Monoclinic Ba4Cu2O3S3 from first principles

The starting structure is that of Ba2CuO3 (Immm), with half of the O replaced by S in one ordered arrangement.

Our DFT code relaxed the cell in PBE, with our DFT code's soft PAW datasets, plane waves to 420 eV, Gaussian smearing of 0.1 eV. That geometry also served for the hybrid HSEsol (VASP). A copy was also relaxed with the machine-learned potential MACE-MPA-0 and r2SCAN+D4 (our DFT code).

Computing times, on virtual CPUs of a shared Intel Xeon (Granite Rapids) server
Method | k-points | One run
PBE (our DFT code) | 7×7×4 | 64 s on 8 CPUs
r2SCAN+D4 (our DFT code) | 7×7×4 | 3.1 min on 2 CPUs
HSEsol (VASP) | 3×3×2 | not given
MACE-MPA-0 | n/a | under 1 s on 1 CPU
One run is the wall time to compute the 12-atom cell from scratch, at fixed geometry with those k-points, plus any analysis of its bands, orbitals and charges, which differs between methods.

The formation energy's elemental references include the S8 molecule.

data_Ba4Cu2O3S3
_symmetry_space_group_name_H-M 'Cm'
_symmetry_Int_Tables_number 8
_cell_length_a 15.629
_cell_length_b 4.004
_cell_length_c 8.965
_cell_angle_alpha 90
_cell_angle_beta 107.53
_cell_angle_gamma 90
loop_
_atom_site_label
_atom_site_fract_x
_atom_site_fract_y
_atom_site_fract_z
O1 0.0012 0 0.0011
O2 0.127 0 0.8162
O3 0.8652 0 0.6875
S1 0.0026 0 0.4953
S2 0.1494 0 0.3296
S3 0.8435 0 0.1601
Cu1 0.9973 0 0.7546
Cu2 0.9978 0 0.2298
Ba1 0.3783 0 0.9149
Ba2 0.6534 0 0.6181
Ba3 0.3515 0 0.4474
Ba4 0.6328 0 0.0453

At 0 K, MACE-MPA-0 finds almost no stiffness against one strain.

Property | Method and value
Band gap (eV) | PBE gives 0.23, HSEsol gives 0.58, r2SCAN+D4 gives 0.25
Formation energy (eV/atom) | PBE gives −1.638, MACE-MPA-0 gives −1.638, r2SCAN+D4 gives −1.885
Volume per atom (Å³) | PBE gives 22.29, MACE-MPA-0 gives 22.71, r2SCAN+D4 gives 21.63